Relaxed structures: Cd2SeTe

Biaxial strain was applied to Cd2SeTe in the (11-20) plane. Positive strain is tensile. The atoms and the rest of the lattice relaxed, so that the only stress is the imposed one.

Cd2SeTe (P3m1), -0.5% biaxial strain in the (11-20) plane, relaxed in LDA (VASP):
{"group": "Cm", "cell": {"a": 7.579, "b": 4.422, "c": 7.17, "beta": 90.0}, "sites": [["Cd", "2a", 0.1671, 0.5, 0.484], ["Cd", "2a", 0.4994, 0.5, 0.0154], ["Se", "2a", 0.1647, 0.5, 0.1208], ["Te", "2a", 0.0021, 0, 0.6279]]}

Cd2SeTe (P3m1), -1% biaxial strain in the (11-20) plane, relaxed in LDA (VASP):
{"group": "Cm", "cell": {"a": 7.541, "b": 4.448, "c": 7.134, "beta": 90.0}, "sites": [["Cd", "2a", 0.1677, 0.5, 0.4845], ["Cd", "2a", 0.4986, 0.5, 0.0161], ["Se", "2a", 0.1626, 0.5, 0.1201], ["Te", "2a", 0.0044, 0, 0.6274]]}

Cd2SeTe (P3m1), -1.5% biaxial strain in the (11-20) plane, relaxed in LDA (VASP):
{"group": "Cm", "cell": {"a": 7.503, "b": 4.474, "c": 7.098, "beta": 90.0}, "sites": [["Cd", "2a", 0.1692, 0.5, 0.4849], ["Cd", "2a", 0.4969, 0.5, 0.0168], ["Se", "2a", 0.1595, 0.5, 0.1193], ["Te", "2a", 0.0077, 0, 0.627]]}

Cd2SeTe (P3m1), -1.5% biaxial strain in the (11-20) plane, other dimensions held, relaxed in LDA (VASP):
{"group": "Cm", "cell": {"a": 7.503, "b": 4.398, "c": 7.098, "beta": 90.0}, "sites": [["Cd", "2a", 0.1675, 0.5, 0.4839], ["Cd", "2a", 0.4989, 0.5, 0.0161], ["Se", "2a", 0.1636, 0.5, 0.1199], ["Te", "2a", 0.0033, 0, 0.6281]]}
